Computed properties of ZrSn2PtS8 (C2/m)

The starting structure is that of SnS2 (Fd-3m), with 1/4 of the Sn replaced by Pt and 1/4 of the Sn replaced by Zr in one ordered arrangement.

Method
r2SCAN: meta-GGA DFT (VASP), gave the structure
HSEsol: hybrid DFT (VASP), at the r2SCAN geometry
PBEsol: plane-wave DFT (VASP), relaxed for itself

Computing times, on virtual CPUs of a shared Intel Xeon server
Method | k-points | One run
r2SCAN (VASP) | 5×5×6 | not given
r2SCAN (GPAW) | 5×5×6 | 14 min on 8 CPUs
PBEsol (VASP) | 5×5×6 | not given
rSCAN (VASP) | 5×5×6 | not given
HSEsol (VASP) | 3×3×3 | not given
One run is the wall time to compute the 12-atom cell from scratch, at fixed geometry with those k-points, plus any analysis of its bands, orbitals and charges, which differs between methods.

Spin-orbit coupling is left out of the properties listed below, though the crystal holds Pt. The formation energy's elemental references include the S8 molecule.

Structure
The crystal is monoclinic (C2/m). Its primitive cell in POSCAR format:
ZrSn2PtS8
1.0
6.3766 -3.6959 0.0778
6.3766 3.6959 0.0778
-4.1779 0 5.7775
S Zr Sn Pt
8 1 2 1
Direct
0.2457 0.2457 0.7513
0.243 0.7651 0.2369
0.2296 0.2296 0.2321
0.7651 0.243 0.2369
0.7543 0.7543 0.2487
0.757 0.2349 0.7631
0.7704 0.7704 0.7679
0.2349 0.757 0.7631
0 0 0.5
0 0.5 0.5
0.5 0 0.5
0 0 0

Properties
Property | Method and value
Band gap (eV) | r2SCAN gives 0.86, HSEsol gives 1.51, PBEsol gives 0.64
Formation energy (eV/atom) | r2SCAN gives −0.760, PBEsol gives −0.662
Volume per atom (Å³) | r2SCAN gives 22.89, PBEsol gives 22.20
Harmonic-mean electron mass (m_e) | r2SCAN gives 0.416
Harmonic-mean hole mass (m_e) | r2SCAN gives 0.94

In r2SCAN the gap is indirect; the valence edge is mainly S p; the conduction edge is mainly Pt d and S p.

Stability
At 0 K, the machine-learned potential PET-OMAD-S finds it unstable, with imaginary vibration at the zone centre (down to 74i cm⁻¹).